Computed properties of SrSc2HfO6 (P-6m2)

SrSc2HfO6 was derived from SrAl2HfO6 (P-6m2; itself made from YLuO3 by substitution) by replacing Al by Sc.

Method
The geometry is from PBEsol (VASP, 520 eV cutoff) under symmetry constraints. Values from the machine-learned potential PET-OMat-S follow a separate relaxation.

Computing times, on virtual CPUs of a shared AMD EPYC server
Method | k-points | One run
PBEsol (VASP) | 10×10×3 | 2.8 min on 1 CPU
r2SCAN (VASP) | 10×10×3 | 93 s on 6 CPUs
rMS-RPBEl (VASP) | 10×10×3 | 5.9 min on 1 CPU
HSE06 (VASP) | 6×6×2 | 23 min on 16 CPUs
PET-OMat-S | n/a | under 1 s on 1 CPU
One run is the wall time to compute the 10-atom cell from scratch, at fixed geometry with those k-points, plus any analysis of its bands, orbitals and charges, which differs between methods.

A machine-learned potential finds that this structure, once disturbed, distorts and gains at least 334 meV per atom.

Structure
data_SrSc2HfO6
_symmetry_space_group_name_H-M 'P-6m2'
_symmetry_Int_Tables_number 187
_cell_length_a 3.578
_cell_length_b 3.578
_cell_length_c 12.585
_cell_angle_alpha 90
_cell_angle_beta 90
_cell_angle_gamma 120
loop_
_atom_site_label
_atom_site_fract_x
_atom_site_fract_y
_atom_site_fract_z
O1 0.6667 0.3333 0.2982
O2 0 0 0.5
O3 0 0 0
O4 0.3333 0.6667 0.1588
Sc1 0 0 0.2501
Sr1 0.6667 0.3333 0.5
Hf1 0.3333 0.6667 0

Sr has 5 O at 2.07 to 2.54 Å; Hf has 5 O at 2.00 to 2.07 Å; Sc has 6 O at 2.15 to 2.36 Å.

Stability
At 0 K, PET-OMat-S finds it unstable, with imaginary vibration at the zone centre (down to 282i cm⁻¹).

Properties
Property | PBEsol | PET-OMat-S
Formation energy (eV/atom) | −2.988 | n/a
Volume per atom (Å³) | 13.95 | 14.53

It has no band gap in PBEsol.